Relaxed structures: Fe4NiGa2

One point defect at a time was put into Fe4NiGa2: Ni-on-Fe antisite (next to 7 Fe, 4 Ga and 3 Ni); Ga vacancy; C interstitial. The perfect cell has 28 atoms. Its lattice was held, and the atoms relaxed.

Fe4NiGa2 (R-3m), spin-polarized, relaxed in r2SCAN:
{"group": "R-3m", "cell": {"a": 4.061, "c": 17.687}, "sites": [["Fe", "6c", 0, 0, 0.1393], ["Fe", "6c", 0, 0, 0.4328], ["Ga", "6c", 0, 0, 0.2816], ["Ni", "3a", 0, 0, 0]]}

Fe4NiGa2 (R-3m), spin-polarized, relaxed in PBEsol:
{"group": "R-3m", "cell": {"a": 3.987, "c": 17.467}, "sites": [["Fe", "6c", 0, 0, 0.1418], ["Fe", "6c", 0, 0, 0.4325], ["Ga", "6c", 0, 0, 0.2824], ["Ni", "3a", 0, 0, 0]]}

A neutral Ni-on-Fe antisite (next to 7 Fe, 4 Ga and 3 Ni) in Fe4NiGa2 (R-3m), 28-atom cell, spin-polarized, relaxed in r2SCAN:
{"group": "R3m", "cell": {"a": 8.122, "c": 17.687}, "sites": [["Fe", "3a", 0, 0, 0.3599], ["Fe", "3a", 0, 0, 0.6401], ["Fe", "3a", 0, 0, 0.9292], ["Fe", "9b", 0.0002, 0.5001, 0.3602], ["Fe", "9b", 0.0007, 0.5003, 0.9328], ["Fe", "9b", 0.0033, 0.5017, 0.64], ["Fe", "9b", 0.1668, 0.3337, 0.4002], ["Ga", "3a", 0, 0, 0.2185], ["Ga", "3a", 0, 0, 0.7806], ["Ga", "9b", 0.0007, 0.5004, 0.2178], ["Ga", "9b", 0.1668, 0.3336, 0.115], ["Ni", "3a", 0, 0, 0.0747], ["Ni", "3a", 0, 0, 0.5001], ["Ni", "9b", 0.1673, 0.3346, 0.8329]]}

A neutral Ni-on-Fe antisite (next to 7 Fe, 4 Ga and 3 Ni) in Fe4NiGa2 (R-3m), 28-atom cell, spin-polarized, relaxed in PBEsol:
{"group": "R3m", "cell": {"a": 7.974, "c": 17.467}, "sites": [["Fe", "3a", 0, 0, 0.3583], ["Fe", "3a", 0, 0, 0.6409], ["Fe", "3a", 0, 0, 0.931], ["Fe", "9b", 0.0006, 0.5003, 0.9324], ["Fe", "9b", 0.0007, 0.5003, 0.0677], ["Fe", "9b", 0.0014, 0.5007, 0.6419], ["Fe", "9b", 0.0029, 0.5014, 0.3582], ["Ga", "3a", 0, 0, 0.2179], ["Ga", "3a", 0, 0, 0.7813], ["Ga", "9b", 0.001, 0.5005, 0.2175], ["Ga", "9b", 0.0016, 0.5008, 0.7823], ["Ni", "3a", 0, 0, 0.0707], ["Ni", "3a", 0, 0, 0.4996], ["Ni", "9b", 0.0016, 0.5008, 0.5001]]}

A neutral Ga vacancy in Fe4NiGa2 (R-3m), 28-atom cell, spin-polarized, relaxed in r2SCAN:
{"group": "R3m", "cell": {"a": 8.122, "c": 17.687}, "sites": [["Fe", "3a", 0, 0, 0.1371], ["Fe", "3a", 0, 0, 0.4317], ["Fe", "3a", 0, 0, 0.5662], ["Fe", "3a", 0, 0, 0.8536], ["Fe", "9b", 0.0033, 0.5017, 0.5667], ["Fe", "9b", 0.0038, 0.5019, 0.8613], ["Fe", "9b", 0.0051, 0.5026, 0.1415], ["Fe", "9b", 0.0248, 0.5124, 0.4303], ["Ga", "3a", 0, 0, 0.2807], ["Ga", "9b", 0.0035, 0.5017, 0.7195], ["Ga", "9b", 0.0074, 0.5037, 0.2843], ["Ni", "3a", 0, 0, 0.9978], ["Ni", "9b", 0.0069, 0.5034, 0.0016]]}

A neutral Ga vacancy in Fe4NiGa2 (R-3m), 28-atom cell, spin-polarized, relaxed in PBEsol:
{"group": "R3m", "cell": {"a": 7.974, "c": 17.467}, "sites": [["Fe", "3a", 0, 0, 0.1374], ["Fe", "3a", 0, 0, 0.4325], ["Fe", "3a", 0, 0, 0.5658], ["Fe", "3a", 0, 0, 0.8548], ["Fe", "9b", 0.0022, 0.5011, 0.1433], ["Fe", "9b", 0.0029, 0.5015, 0.8595], ["Fe", "9b", 0.0049, 0.5024, 0.5663], ["Fe", "9b", 0.0246, 0.5123, 0.4305], ["Ga", "3a", 0, 0, 0.28], ["Ga", "9b", 0.0045, 0.5023, 0.7191], ["Ga", "9b", 0.009, 0.5045, 0.2845], ["Ni", "3a", 0, 0, 0.9955], ["Ni", "9b", 0.0035, 0.5017, 0.0023]]}

A neutral C interstitial in Fe4NiGa2 (R-3m), 28-atom cell, spin-polarized, relaxed in r2SCAN:
29
Lattice="-4.0609 2.3446 -5.8956 4.0609 2.3446 -5.8956 0 -4.6891 -5.8956" pbc="T T T"
Fe -0.045 -0.057 -15.247
Fe 2.03 -1.204 -13.578
Fe -2.03 -1.193 -13.515
Fe 0.036 2.329 -13.545
Ga 0.012 -0.029 -12.714
Ni -2.03 1.101 -11.798
Ga 2.03 -1.19 -10.961
Ga -2.03 -1.204 -10.907
Ga 0.085 2.281 -10.919
Fe 0.002 -0.046 -10.04
Fe 0.045 -2.401 -9.351
Fe 2.03 1.18 -9.358
Fe -2.03 1.081 -9.334
C 2.03 -2.496 -9.182
Fe -2.03 -1.238 -8.414
Fe -0.015 2.304 -8.391
Fe 2.03 -0.976 -8.284
Fe -0.036 -0.016 -7.649
Ga 2.03 1.168 -6.885
Ga -0.012 -2.374 -6.818
Ga -2.03 1.157 -6.818
Ni -2.03 -1.207 -5.953
Ni -4.054 2.316 -5.923
Ni -0.007 2.316 -5.923
Ga -0.085 -0.063 -5.023
Fe 2.03 0.882 -4.447
Fe -0.002 -2.39 -4.144
Fe -2.03 1.18 -4.144
Fe 0.015 -0.041 -2.495

A neutral C interstitial in Fe4NiGa2 (R-3m), 28-atom cell, spin-polarized, relaxed in PBEsol:
29
Lattice="-3.9871 2.3019 -5.8222 3.9871 2.3019 -5.8222 0 -4.6039 -5.8222" pbc="T T T"
Fe -0.037 -0.039 -15.002
Fe -1.994 -1.182 -13.356
Fe 1.994 -1.179 -13.413
Fe 0.035 2.283 -13.379
Ga 0.009 -0.036 -12.543
Ni -1.994 1.081 -11.662
Ga -1.994 -1.177 -10.768
Ga 1.994 -1.18 -10.826
Ga 0.076 2.238 -10.797
Fe 0.008 -0.04 -9.932
Fe 0.037 -2.341 -9.18
Fe -1.994 1.046 -9.192
Fe 1.994 1.177 -9.225
C 1.994 -2.449 -9.05
Fe -1.994 -1.212 -8.321
Fe -0.009 2.257 -8.328
Fe 1.994 -0.92 -8.224
Fe -0.035 -0.019 -7.556
Ga 1.994 1.152 -6.776
Ga -0.009 -2.337 -6.721
Ga -1.994 1.135 -6.731
Ni -1.994 -1.192 -5.879
Ni -3.978 2.266 -5.849
Ni -0.009 2.266 -5.849
Ga -0.076 -0.064 -4.975
Fe 1.994 0.848 -4.363
Fe -0.008 -2.342 -4.109
Fe -1.994 1.158 -4.11
Fe 0.009 -0.045 -2.506
